Relaxed structures: K2AgF4

Biaxial strain was applied to K2AgF4 in the (110) plane. Positive strain is tensile. Indices refer to the conventional cell of the ordered crystal (I4/mmm). The atoms and the rest of the lattice relaxed, so that the only stress is the imposed one.

K2AgF4 (I4/mmm), unstable to distortion according to a learned potential, relaxed in PBEsol (GPAW):
{"group": "I4/mmm", "cell": {"a": 4.294, "c": 13.226}, "sites": [["Ag", "2a", 0, 0, 0], ["F", "4c", 0, 0.5, 0], ["F", "4e", 0, 0, 0.166], ["K", "4e", 0, 0, 0.357]]}

K2AgF4 (I4/mmm), unstable to distortion according to a learned potential, relaxed in vdW-DF-C09 (SIESTA):
{"group": "I4/mmm", "cell": {"a": 4.271, "c": 13.197}, "sites": [["Ag", "2a", 0, 0, 0], ["F", "4c", 0, 0.5, 0], ["F", "4e", 0, 0, 0.1677], ["K", "4e", 0, 0, 0.3582]]}

K2AgF4 (I4/mmm), -1.5% biaxial strain in the (110) plane, relaxed in r2SCAN (VASP):
{"group": "Fmmm", "cell": {"a": 5.931, "b": 6.154, "c": 13.248}, "sites": [["Ag", "4a", 0, 0, 0], ["F", "8e", 0.25, 0.25, 0], ["F", "8i", 0, 0, 0.1668], ["K", "8i", 0, 0, 0.3569]]}

K2AgF4 (I4/mmm), -1.5% biaxial strain in the (110) plane, relaxed in PBEsol (GPAW):
{"group": "Fmmm", "cell": {"a": 5.981, "b": 6.216, "c": 13.026}, "sites": [["Ag", "4a", 0, 0, 0], ["F", "8e", 0.25, 0.25, 0], ["F", "8i", 0, 0, 0.1665], ["K", "8i", 0, 0, 0.3585]]}

K2AgF4 (I4/mmm), -1.5% biaxial strain in the (110) plane, relaxed in vdW-DF-C09 (SIESTA):
{"group": "Fmmm", "cell": {"a": 5.949, "b": 6.169, "c": 13.0}, "sites": [["Ag", "4a", 0, 0, 0], ["F", "8e", 0.25, 0.25, 0], ["F", "8i", 0, 0, 0.1683], ["K", "8i", 0, 0, 0.3596]]}

K2AgF4 (I4/mmm), -0.75% biaxial strain in the (110) plane, relaxed in r2SCAN (VASP):
{"group": "Fmmm", "cell": {"a": 5.976, "b": 6.086, "c": 13.349}, "sites": [["Ag", "4a", 0, 0, 0], ["F", "8e", 0.25, 0.25, 0], ["F", "8i", 0, 0, 0.1665], ["K", "8i", 0, 0, 0.3562]]}

K2AgF4 (I4/mmm), -0.75% biaxial strain in the (110) plane, relaxed in PBEsol (GPAW):
{"group": "Fmmm", "cell": {"a": 6.027, "b": 6.143, "c": 13.125}, "sites": [["Ag", "4a", 0, 0, 0], ["F", "8e", 0.25, 0.25, 0], ["F", "8i", 0, 0, 0.1662], ["K", "8i", 0, 0, 0.3577]]}

K2AgF4 (I4/mmm), -0.75% biaxial strain in the (110) plane, relaxed in vdW-DF-C09 (SIESTA):
{"group": "Fmmm", "cell": {"a": 5.995, "b": 6.104, "c": 13.099}, "sites": [["Ag", "4a", 0, 0, 0], ["F", "8e", 0.25, 0.25, 0], ["F", "8i", 0, 0, 0.168], ["K", "8i", 0, 0, 0.3589]]}

K2AgF4 (I4/mmm), +0.75% biaxial strain in the (110) plane, relaxed in r2SCAN (VASP):
{"group": "Fmmm", "cell": {"a": 5.961, "b": 6.066, "c": 13.551}, "sites": [["Ag", "4a", 0, 0, 0], ["F", "8e", 0.25, 0.25, 0], ["F", "8i", 0, 0, 0.1659], ["K", "8i", 0, 0, 0.3549]]}

K2AgF4 (I4/mmm), +0.75% biaxial strain in the (110) plane, relaxed in PBEsol (GPAW):
{"group": "Fmmm", "cell": {"a": 6.003, "b": 6.118, "c": 13.324}, "sites": [["Ag", "4a", 0, 0, 0], ["F", "8e", 0.25, 0.25, 0], ["F", "8i", 0, 0, 0.1658], ["K", "8i", 0, 0, 0.3563]]}

K2AgF4 (I4/mmm), +0.75% biaxial strain in the (110) plane, relaxed in vdW-DF-C09 (SIESTA):
{"group": "Fmmm", "cell": {"a": 5.975, "b": 6.085, "c": 13.297}, "sites": [["Ag", "4a", 0, 0, 0], ["F", "8e", 0.25, 0.25, 0], ["F", "8i", 0, 0, 0.1675], ["K", "8i", 0, 0, 0.3576]]}

K2AgF4 (I4/mmm), +1.5% biaxial strain in the (110) plane, relaxed in r2SCAN (VASP):
{"group": "Fmmm", "cell": {"a": 5.903, "b": 6.111, "c": 13.652}, "sites": [["Ag", "4a", 0, 0, 0], ["F", "8e", 0.25, 0.25, 0], ["F", "8i", 0, 0, 0.1656], ["K", "8i", 0, 0, 0.3543]]}

K2AgF4 (I4/mmm), +1.5% biaxial strain in the (110) plane, relaxed in PBEsol (GPAW):
{"group": "Fmmm", "cell": {"a": 5.938, "b": 6.164, "c": 13.423}, "sites": [["Ag", "4a", 0, 0, 0], ["F", "8e", 0.25, 0.25, 0], ["F", "8i", 0, 0, 0.1655], ["K", "8i", 0, 0, 0.3556]]}

K2AgF4 (I4/mmm), +1.5% biaxial strain in the (110) plane, relaxed in vdW-DF-C09 (SIESTA):
{"group": "Fmmm", "cell": {"a": 5.921, "b": 6.131, "c": 13.396}, "sites": [["Ag", "4a", 0, 0, 0], ["F", "8e", 0.25, 0.25, 0], ["F", "8i", 0, 0, 0.1671], ["K", "8i", 0, 0, 0.357]]}

K2AgF4 (I4/mmm), +1.5% biaxial strain in the (110) plane, other dimensions held, relaxed in r2SCAN (VASP):
{"group": "Fmmm", "cell": {"a": 6.021, "b": 6.111, "c": 13.652}, "sites": [["Ag", "4a", 0, 0, 0], ["F", "8e", 0.25, 0.25, 0], ["F", "8i", 0, 0, 0.1648], ["K", "8i", 0, 0, 0.3551]]}

K2AgF4 (I4/mmm), +1.5% biaxial strain in the (110) plane, other dimensions held, relaxed in PBEsol (GPAW):
{"group": "Fmmm", "cell": {"a": 6.073, "b": 6.164, "c": 13.423}, "sites": [["Ag", "4a", 0, 0, 0], ["F", "8e", 0.25, 0.25, 0], ["F", "8i", 0, 0, 0.1644], ["K", "8i", 0, 0, 0.3567]]}

K2AgF4 (I4/mmm), +1.5% biaxial strain in the (110) plane, other dimensions held, relaxed in vdW-DF-C09 (SIESTA):
{"group": "Fmmm", "cell": {"a": 6.04, "b": 6.131, "c": 13.396}, "sites": [["Ag", "4a", 0, 0, 0], ["F", "8e", 0.25, 0.25, 0], ["F", "8i", 0, 0, 0.1664], ["K", "8i", 0, 0, 0.3579]]}
